Relaxed structures: SrPbZr2O6

In SrPbZr2O6, every Zr atom was replaced by Ti, Sn or Hf. Each began in the structure of SrPbZr2O6, and the atoms and the lattice relaxed within its symmetry.

SrPbTi2O6 (Pmm2), held on the lattice of SrPbZr2O6, relaxed in PBE (VASP):
{"group": "Pmm2", "cell": {"a": 4.158, "b": 8.349, "c": 4.272}, "sites": [["O", "1c", 0.5, 0, 0.5049], ["O", "1d", 0.5, 0.5, 0.5034], ["O", "2g", 0, 0.2438, 0.5032], ["O", "2h", 0.5, 0.2263, 0.0191], ["Pb", "1b", 0, 0.5, 0.8115], ["Sr", "1a", 0, 0, 0.9022], ["Ti", "2h", 0.5, 0.2386, 0.4265]]}
